Tetragonal Ti3Cu from first principles

The starting structure is a calculated one from the Open Quantum Materials Database.

Method
The geometry is from r2SCAN (our DFT code, 500 eV cutoff) under symmetry constraints. Values from PBEsol (our DFT code) follow a separate relaxation.

Computing times, on virtual CPUs of a shared AMD EPYC server
Method | k-points | One run
r2SCAN (our DFT code) | 10×10×10 | 32 s on 1 CPU
r2SCAN (VASP) | 10×10×10 | not given
PBEsol (our DFT code) | 10×10×10 | 22 s on 1 CPU
OFR2 (VASP) | 10×10×10 | not given
TPSS (VASP) | 10×10×10 | not given
HSE06 (our DFT code) | 8×8×8 | 33 s on 4 CPUs
HISS (our DFT code) | 8×8×8 | 31 s on 4 CPUs
One run is the wall time to compute the 4-atom cell from scratch, at fixed geometry with those k-points, plus any analysis of its bands, orbitals and charges, which differs between methods.

The plasma energy is the unscreened one, from the bands' slopes on the Fermi surface, which was sampled on a fine grid of its own, and not on the k-mesh. It is not the plasmon's energy, which is shifted by transitions between bands. Among metals that have been measured, Drude fits to optical data mostly come within 10% of such values for simple and noble metals. They are up to about 40% lower for transition metals and their compounds, and lower still for strongly correlated ones. The mean over directions is a root mean square. The product ρλ of resistivity and mean free path follows from the Fermi surface alone, which was sampled on a fine grid of its own, and not on the k-mesh. It assumes one mean free path λ for all electrons, and gives neither ρ nor λ by itself. The smaller it is, the less resistivity a thin film's or wire's surfaces add. As a guide to real films it is rough: among metals that have been measured, fits to resistivity against thickness match it for some, and are larger for most, at times tenfold. The mean over directions is a harmonic one, and can be far from the value in any one direction: here the values in the basal plane and along c differ by a factor of up to 1.7.

Properties
Property | Method and value
Formation energy (eV/atom) | r2SCAN gives 0.028, PBEsol gives 0.000
Volume per atom (Å³) | r2SCAN gives 15.50, PBEsol gives 15.05
Drude plasma energy (mean over directions), in eV | r2SCAN gives 3.77, PBEsol gives 3.71
Resistivity times mean free path, ρλ (mean over directions), in 10⁻¹⁶ Ω m² | r2SCAN gives 9.13, PBEsol gives 8.99

It has no band gap in r2SCAN, and the states at the Fermi level are mainly Ti d. It has none in HSE06 or HISS either.

Stability
At 0 K, PBEsol finds it unstable against strain. In r2SCAN it is unstable against its elements.

Structure
data_Ti3Cu
_symmetry_space_group_name_H-M 'I4/mmm'
_symmetry_Int_Tables_number 139
_cell_length_a 3.844
_cell_length_b 3.844
_cell_length_c 8.391
_cell_angle_alpha 90
_cell_angle_beta 90
_cell_angle_gamma 90
loop_
_atom_site_label
_atom_site_fract_x
_atom_site_fract_y
_atom_site_fract_z
Ti1 0 0 0
Ti2 0 0.5 0.25
Cu1 0 0 0.5